Relaxed structures: Y3CuAl3Si2

Films of Y3CuAl3Si2 with (10-10) faces were cut to different thicknesses. Each has the bulk's composition, and bare surfaces. Indices refer to the conventional cell of the ordered crystal (P-62m). The in-plane lattice was held at the bulk's, and all atoms relaxed.

Y3CuAl3Si2 (P-62m), relaxed in r2SCAN:
{"group": "P-62m", "cell": {"a": 6.907, "c": 4.172}, "sites": [["Al", "3g", 0, 0.7645, 0.5], ["Cu", "1a", 0, 0, 0], ["Si", "2d", "1/3", "2/3", 0.5], ["Y", "3f", 0, 0.4062, 0]]}

Y3CuAl3Si2 (P-62m), relaxed in PBEsol:
{"group": "P-62m", "cell": {"a": 6.856, "c": 4.133}, "sites": [["Al", "3g", 0, 0.763, 0.5], ["Cu", "1a", 0, 0, 0], ["Si", "2d", "1/3", "2/3", 0.5], ["Y", "3f", 0, 0.4068, 0]]}

Y3CuAl3Si2 (P-62m), relaxed in r2SCAN+SOC:
{"group": "P-62m", "cell": {"a": 6.908, "c": 4.17}, "sites": [["Al", "3g", 0, 0.7645, 0.5], ["Cu", "1a", 0, 0, 0], ["Si", "2d", "1/3", "2/3", 0.5], ["Y", "3f", 0, 0.4061, 0]]}

The (10-10) surface of Y3CuAl3Si2 (P-62m), 5.9 Å film, relaxed in r2SCAN:
9
Lattice="6.9074 0 0 0 4.1715 0 0 0 17.8322" pbc="T T F"
Y 4.918 0 6.497
Si 6.835 2.086 6.906
Al 2.614 2.086 7.537
Y 0.629 0 8.916
Cu 3.481 0 8.916
Al 5.147 2.086 8.916
Al 2.614 2.086 10.295
Si 6.835 2.086 10.926
Y 4.918 0 11.335

The (10-10) surface of Y3CuAl3Si2 (P-62m), 5.9 Å film, relaxed in PBEsol:
9
Lattice="6.8554 0 0 0 4.1328 0 0 0 17.8322" pbc="T T F"
Y 4.877 0 6.521
Si 6.787 2.066 6.915
Al 2.588 2.066 7.532
Y 0.628 0 8.916
Cu 3.458 0 8.916
Al 5.113 2.066 8.916
Al 2.588 2.066 10.3
Si 6.787 2.066 10.917
Y 4.877 0 11.311

The (10-10) surface of Y3CuAl3Si2 (P-62m), 5.9 Å film, relaxed in r2SCAN+SOC:
9
Lattice="6.9082 0 0 0 4.1704 0 0 0 17.8322" pbc="T T F"
Y 4.918 0 6.497
Si 6.836 2.085 6.906
Al 2.614 2.085 7.537
Y 0.63 0 8.916
Cu 3.482 0 8.916
Al 5.148 2.085 8.916
Al 2.614 2.085 10.295
Si 6.836 2.085 10.926
Y 4.918 0 11.335

The (10-10) surface of Y3CuAl3Si2 (P-62m), 11.9 Å film, relaxed in r2SCAN:
18
Lattice="6.9074 0 0 0 4.1715 0 0 0 23.7748" pbc="T T F"
Y 4.848 0 6.51
Si 6.777 2.086 6.919
Al 2.615 2.086 7.521
Y 0.658 0 8.839
Al 5.129 2.086 8.92
Cu 3.477 0 8.957
Al 2.661 2.086 10.292
Si 0.017 2.086 10.878
Y 4.901 0 11.37
Y 1.447 0 12.404
Si 3.471 2.086 12.896
Al 6.115 2.086 13.483
Cu 0.023 0 14.817
Y 4.112 0 14.936
Al 1.676 2.086 14.855
Al 6.068 2.086 16.254
Si 3.323 2.086 16.856
Y 1.394 0 17.265

The (10-10) surface of Y3CuAl3Si2 (P-62m), 11.9 Å film, relaxed in PBEsol:
18
Lattice="6.8554 0 0 0 4.1328 0 0 0 23.7748" pbc="T T F"
Y 4.823 0 6.553
Si 6.739 2.066 6.956
Al 2.589 2.066 7.539
Y 0.649 0 8.877
Al 5.093 2.066 8.94
Cu 3.452 0 8.97
Al 2.633 2.066 10.32
Si 0.013 2.066 10.888
Y 4.86 0 11.368
Y 1.432 0 12.406
Si 3.441 2.066 12.886
Al 6.06 2.066 13.455
Cu 0.024 0 14.805
Al 1.665 2.066 14.835
Y 4.077 0 14.898
Al 6.016 2.066 16.236
Si 3.311 2.066 16.819
Y 1.395 0 17.222

The (10-10) surface of Y3CuAl3Si2 (P-62m), 11.9 Å film, relaxed in r2SCAN+SOC:
18
Lattice="6.9082 0 0 0 4.1704 0 0 0 23.7748" pbc="T T F"
Y 4.848 0 6.511
Si 6.777 2.085 6.918
Al 2.616 2.085 7.522
Y 0.658 0 8.838
Al 5.13 2.085 8.92
Cu 3.477 0 8.959
Al 2.661 2.085 10.293
Si 0.018 2.085 10.879
Y 4.903 0 11.37
Y 1.449 0 12.404
Si 3.472 2.085 12.896
Al 6.115 2.085 13.482
Cu 0.023 0 14.816
Y 4.112 0 14.936
Al 1.676 2.085 14.855
Al 6.07 2.085 16.253
Si 3.323 2.085 16.856
Y 1.394 0 17.264

The (10-10) surface of Y3CuAl3Si2 (P-62m), 17.8 Å film, relaxed in r2SCAN:
27
Lattice="6.9074 0 0 0 4.1715 0 0 0 29.7174" pbc="T T F"
Y 4.835 0 6.496
Si 6.76 2.086 6.9
Al 2.588 2.086 7.514
Y 0.636 0 8.826
Cu 3.449 0 8.929
Al 5.107 2.086 8.897
Al 2.631 2.086 10.282
Si 0.006 2.086 10.875
Y 4.883 0 11.33
Y 1.442 0 12.42
Si 3.495 2.086 12.876
Al 6.142 2.086 13.453
Cu 0.045 0 14.859
Y 4.137 0 14.859
Al 1.665 2.086 14.859
Al 6.142 2.086 16.265
Si 3.495 2.086 16.842
Y 1.442 0 17.297
Y 4.883 0 18.387
Si 0.006 2.086 18.843
Al 2.631 2.086 19.435
Cu 3.449 0 20.789
Al 5.107 2.086 20.82
Y 0.636 0 20.891
Al 2.588 2.086 22.203
Si 6.76 2.086 22.817
Y 4.835 0 23.221

The (10-10) surface of Y3CuAl3Si2 (P-62m), 17.8 Å film, relaxed in PBEsol:
27
Lattice="6.8554 0 0 0 4.1328 0 0 0 29.7174" pbc="T T F"
Y 4.805 0 6.558
Si 6.72 2.066 6.953
Al 2.563 2.066 7.552
Y 0.631 0 8.877
Al 5.075 2.066 8.94
Cu 3.428 0 8.967
Al 2.606 2.066 10.326
Si 0.007 2.066 10.9
Y 4.847 0 11.355
Y 1.429 0 12.437
Si 3.467 2.066 12.888
Al 6.085 2.066 13.454
Cu 0.04 0 14.859
Y 4.098 0 14.859
Al 1.659 2.066 14.859
Al 6.085 2.066 16.264
Si 3.467 2.066 16.829
Y 1.429 0 17.28
Y 4.847 0 18.362
Si 0.007 2.066 18.817
Al 2.606 2.066 19.391
Y 0.631 0 20.84
Cu 3.428 0 20.751
Al 5.075 2.066 20.778
Al 2.563 2.066 22.165
Si 6.72 2.066 22.764
Y 4.805 0 23.159

The (10-10) surface of Y3CuAl3Si2 (P-62m), 17.8 Å film, relaxed in r2SCAN+SOC:
27
Lattice="6.9082 0 0 0 4.1704 0 0 0 29.7174" pbc="T T F"
Y 4.835 0 6.496
Si 6.761 2.085 6.9
Al 2.589 2.085 7.514
Y 0.637 0 8.826
Cu 3.45 0 8.929
Al 5.108 2.085 8.897
Al 2.631 2.085 10.282
Si 0.006 2.085 10.874
Y 4.884 0 11.331
Y 1.442 0 12.42
Si 3.495 2.085 12.875
Al 6.142 2.085 13.453
Cu 0.045 0 14.859
Y 4.138 0 14.859
Al 1.665 2.085 14.859
Al 6.142 2.085 16.264
Si 3.495 2.085 16.842
Y 1.442 0 17.297
Y 4.884 0 18.387
Si 0.006 2.085 18.843
Al 2.631 2.085 19.435
Cu 3.45 0 20.788
Al 5.108 2.085 20.82
Y 0.637 0 20.892
Al 2.589 2.085 22.203
Si 6.761 2.085 22.817
Y 4.835 0 23.221
